Relaxed structures: Y2RuIr3Si4

In Y2RuIr3Si4, one Si atom in 16 (site 2 of 3) was replaced by Ge or Sn. All runs used one cell of 40 atoms, in which the atoms and the lattice relaxed.

Y2RuIr3Si4 (P-4m2), relaxed in r2SCAN:
{"group": "P-4m2", "cell": {"a": 4.158, "c": 9.595}, "sites": [["Ir", "1b", 0.5, 0.5, 0], ["Ir", "2g", 0, 0.5, 0.6274], ["Ru", "1a", 0, 0, 0], ["Si", "1c", 0.5, 0.5, 0.5], ["Si", "1d", 0, 0, 0.5], ["Si", "2g", 0, 0.5, 0.8754], ["Y", "2g", 0, 0.5, 0.2497]]}

Y2RuIr3Si4 (P-4m2), relaxed in PBEsol:
{"group": "P-4m2", "cell": {"a": 4.137, "c": 9.56}, "sites": [["Ir", "1b", 0.5, 0.5, 0], ["Ir", "2g", 0, 0.5, 0.6275], ["Ru", "1a", 0, 0, 0], ["Si", "1c", 0.5, 0.5, 0.5], ["Si", "1d", 0, 0, 0.5], ["Si", "2g", 0, 0.5, 0.8748], ["Y", "2g", 0, 0.5, 0.2495]]}

Y2RuIr3Si4 (P-4m2), relaxed in HSE06:
{"group": "P-4m2", "cell": {"a": 4.154, "c": 9.523}, "sites": [["Ir", "1b", 0.5, 0.5, 0], ["Ir", "2g", 0, 0.5, 0.6273], ["Ru", "1a", 0, 0, 0], ["Si", "1c", 0.5, 0.5, 0.5], ["Si", "1d", 0, 0, 0.5], ["Si", "2g", 0, 0.5, 0.8763], ["Y", "2g", 0, 0.5, 0.2502]]}

Y2RuIr3Si4 (P-4m2), relaxed in HSE12s:
{"group": "P-4m2", "cell": {"a": 4.148, "c": 9.493}, "sites": [["Ir", "1b", 0.5, 0.5, 0], ["Ir", "2g", 0, 0.5, 0.6272], ["Ru", "1a", 0, 0, 0], ["Si", "1c", 0.5, 0.5, 0.5], ["Si", "1d", 0, 0, 0.5], ["Si", "2g", 0, 0.5, 0.8768], ["Y", "2g", 0, 0.5, 0.2498]]}

Ge substituting for Si (site 2 of 3) in Y2RuIr3Si4 (P-4m2), 1 in 16, relaxed in r2SCAN:
{"group": "I-4m2", "cell": {"a": 8.329, "c": 19.202}, "sites": [["Ge", "2a", 0, 0, 0], ["Ir", "8h", 0.25, 0.25, 0.25], ["Ir", "8i", 0, 0.2496, 0.5641], ["Ir", "8i", 0, 0.255, 0.0642], ["Ru", "2c", 0, 0.5, 0.25], ["Ru", "2d", 0, 0.5, 0.75], ["Ru", "4e", 0, 0, 0.2497], ["Si", "2b", 0, 0, 0.5], ["Si", "4f", 0, 0.5, 0.5009], ["Si", "8g", 0.2488, 0.2488, 0.5], ["Si", "8i", 0, 0.2499, 0.6879], ["Si", "8i", 0, 0.2503, 0.1878], ["Y", "8i", 0, 0.2502, 0.8745], ["Y", "8i", 0, 0.2506, 0.3747]]}

Ge substituting for Si (site 2 of 3) in Y2RuIr3Si4 (P-4m2), 1 in 16, relaxed in PBEsol:
{"group": "I-4m2", "cell": {"a": 8.288, "c": 19.13}, "sites": [["Ge", "2a", 0, 0, 0], ["Ir", "8h", 0.25, 0.25, 0.25], ["Ir", "8i", 0, 0.2496, 0.5642], ["Ir", "8i", 0, 0.2551, 0.0643], ["Ru", "2c", 0, 0.5, 0.25], ["Ru", "2d", 0, 0.5, 0.75], ["Ru", "4e", 0, 0, 0.2498], ["Si", "2b", 0, 0, 0.5], ["Si", "4f", 0, 0.5, 0.5011], ["Si", "8g", 0.249, 0.249, 0.5], ["Si", "8i", 0, 0.2499, 0.6877], ["Si", "8i", 0, 0.2502, 0.1875], ["Y", "8i", 0, 0.2501, 0.8744], ["Y", "8i", 0, 0.2506, 0.3746]]}

Ge substituting for Si (site 2 of 3) in Y2RuIr3Si4 (P-4m2), 1 in 16, relaxed in HSE06:
{"group": "I-4m2", "cell": {"a": 8.321, "c": 19.061}, "sites": [["Ge", "2a", 0, 0, 0], ["Ir", "8h", 0.25, 0.25, 0.25], ["Ir", "8i", 0, 0.2497, 0.564], ["Ir", "8i", 0, 0.255, 0.0642], ["Ru", "2c", 0, 0.5, 0.25], ["Ru", "2d", 0, 0.5, 0.75], ["Ru", "4e", 0, 0, 0.2498], ["Si", "2b", 0, 0, 0.5], ["Si", "4f", 0, 0.5, 0.5009], ["Si", "8g", 0.249, 0.249, 0.5], ["Si", "8i", 0, 0.25, 0.6884], ["Si", "8i", 0, 0.2502, 0.1883], ["Y", "8i", 0, 0.2502, 0.8748], ["Y", "8i", 0, 0.2506, 0.375]]}

Ge substituting for Si (site 2 of 3) in Y2RuIr3Si4 (P-4m2), 1 in 16, relaxed in HSE12s:
{"group": "I-4m2", "cell": {"a": 8.311, "c": 18.994}, "sites": [["Ge", "2a", 0, 0, 0], ["Ir", "8h", 0.25, 0.25, 0.25], ["Ir", "8i", 0, 0.2498, 0.5639], ["Ir", "8i", 0, 0.2549, 0.0641], ["Ru", "2c", 0, 0.5, 0.25], ["Ru", "2d", 0, 0.5, 0.75], ["Ru", "4e", 0, 0, 0.2498], ["Si", "2b", 0, 0, 0.5], ["Si", "4f", 0, 0.5, 0.5008], ["Si", "8g", 0.249, 0.249, 0.5], ["Si", "8i", 0, 0.2499, 0.6886], ["Si", "8i", 0, 0.2503, 0.1885], ["Y", "8i", 0, 0.2504, 0.8745], ["Y", "8i", 0, 0.2505, 0.3748]]}

Sn substituting for Si (site 2 of 3) in Y2RuIr3Si4 (P-4m2), 1 in 16, relaxed in r2SCAN:
{"group": "I-4m2", "cell": {"a": 8.345, "c": 19.334}, "sites": [["Ir", "8h", 0.2499, 0.2501, 0.75], ["Ir", "8i", 0, 0.2486, 0.565], ["Ir", "8i", 0, 0.2663, 0.0659], ["Ru", "2c", 0, 0.5, 0.25], ["Ru", "2d", 0, 0.5, 0.75], ["Ru", "4e", 0, 0, 0.2495], ["Si", "2b", 0, 0, 0.5], ["Si", "4f", 0, 0.5, 0.5044], ["Si", "8g", 0.2477, 0.2477, 0.5], ["Si", "8i", 0, 0.2495, 0.6883], ["Si", "8i", 0, 0.2506, 0.1883], ["Sn", "2a", 0, 0, 0], ["Y", "8i", 0, 0.2493, 0.3741], ["Y", "8i", 0, 0.2533, 0.8723]]}

Sn substituting for Si (site 2 of 3) in Y2RuIr3Si4 (P-4m2), 1 in 16, relaxed in PBEsol:
{"group": "I-4m2", "cell": {"a": 8.302, "c": 19.264}, "sites": [["Ir", "8h", 0.25, 0.25, 0.75], ["Ir", "8i", 0, 0.2481, 0.5652], ["Ir", "8i", 0, 0.267, 0.0659], ["Ru", "2c", 0, 0.5, 0.25], ["Ru", "2d", 0, 0.5, 0.75], ["Ru", "4e", 0, 0, 0.2495], ["Si", "2b", 0, 0, 0.5], ["Si", "4f", 0, 0.5, 0.5052], ["Si", "8g", 0.2477, 0.2477, 0.5], ["Si", "8i", 0, 0.2496, 0.6881], ["Si", "8i", 0, 0.2505, 0.188], ["Sn", "2a", 0, 0, 0], ["Y", "8i", 0, 0.2493, 0.374], ["Y", "8i", 0, 0.2527, 0.8724]]}

Sn substituting for Si (site 2 of 3) in Y2RuIr3Si4 (P-4m2), 1 in 16, relaxed in HSE06:
{"group": "I-4m2", "cell": {"a": 8.337, "c": 19.189}, "sites": [["Ir", "8h", 0.2499, 0.2501, 0.75], ["Ir", "8i", 0, 0.2487, 0.565], ["Ir", "8i", 0, 0.2662, 0.0658], ["Ru", "2c", 0, 0.5, 0.25], ["Ru", "2d", 0, 0.5, 0.75], ["Ru", "4e", 0, 0, 0.2496], ["Si", "2b", 0, 0, 0.5], ["Si", "4f", 0, 0.5, 0.5048], ["Si", "8g", 0.2478, 0.2478, 0.5], ["Si", "8i", 0, 0.2496, 0.6887], ["Si", "8i", 0, 0.2507, 0.1888], ["Sn", "2a", 0, 0, 0], ["Y", "8i", 0, 0.2493, 0.3745], ["Y", "8i", 0, 0.2531, 0.8726]]}

Sn substituting for Si (site 2 of 3) in Y2RuIr3Si4 (P-4m2), 1 in 16, relaxed in HSE12s:
{"group": "I-4m2", "cell": {"a": 8.327, "c": 19.12}, "sites": [["Ir", "8h", 0.2499, 0.2501, 0.75], ["Ir", "8i", 0, 0.2487, 0.5649], ["Ir", "8i", 0, 0.266, 0.0658], ["Ru", "2c", 0, 0.5, 0.25], ["Ru", "2d", 0, 0.5, 0.75], ["Ru", "4e", 0, 0, 0.2496], ["Si", "2b", 0, 0, 0.5], ["Si", "4f", 0, 0.5, 0.5046], ["Si", "8g", 0.2478, 0.2478, 0.5], ["Si", "8i", 0, 0.2495, 0.6889], ["Si", "8i", 0, 0.2507, 0.189], ["Sn", "2a", 0, 0, 0], ["Y", "8i", 0, 0.2491, 0.3743], ["Y", "8i", 0, 0.2534, 0.8724]]}
